Relaxed structures: Fe5Mo3

Biaxial strain was applied to Fe5Mo3 in the (111) plane. Positive strain is tensile. The atoms and the rest of the lattice relaxed, so that the only stress is the imposed one.

Fe5Mo3 (Im-3m), +1.2% biaxial strain in the (111) plane, spin-polarized, relaxed in PBE (Quantum ESPRESSO):
{"group": "R-3m", "cell": {"a": 8.496, "c": 5.092}, "sites": [["Fe", "3a", 0, 0, 0], ["Fe", "3b", 0, 0, 0.5], ["Fe", "9d", 0, 0.5, 0.5], ["Mo", "9e", 0, 0.5, 0]]}

Fe5Mo3 (Im-3m), +2.4% biaxial strain in the (111) plane, spin-polarized, relaxed in PBE (Quantum ESPRESSO):
{"group": "R-3m", "cell": {"a": 8.597, "c": 5.049}, "sites": [["Fe", "3a", 0, 0, 0], ["Fe", "3b", 0, 0, 0.5], ["Fe", "9d", 0, 0.5, 0.5], ["Mo", "9e", 0, 0.5, 0]]}

Fe5Mo3 (Im-3m), +3.6% biaxial strain in the (111) plane, spin-polarized, relaxed in PBE (Quantum ESPRESSO):
{"group": "R-3m", "cell": {"a": 8.698, "c": 5.01}, "sites": [["Fe", "3a", 0, 0, 0], ["Fe", "3b", 0, 0, 0.5], ["Fe", "9d", 0, 0.5, 0.5], ["Mo", "9e", 0, 0.5, 0]]}

Fe5Mo3 (Im-3m), +3.6% biaxial strain in the (111) plane, other dimensions held, spin-polarized, relaxed in PBE (Quantum ESPRESSO):
{"group": "R-3m", "cell": {"a": 8.698, "c": 5.141}, "sites": [["Fe", "3a", 0, 0, 0], ["Fe", "3b", 0, 0, 0.5], ["Fe", "9d", 0, 0.5, 0.5], ["Mo", "9e", 0, 0.5, 0]]}
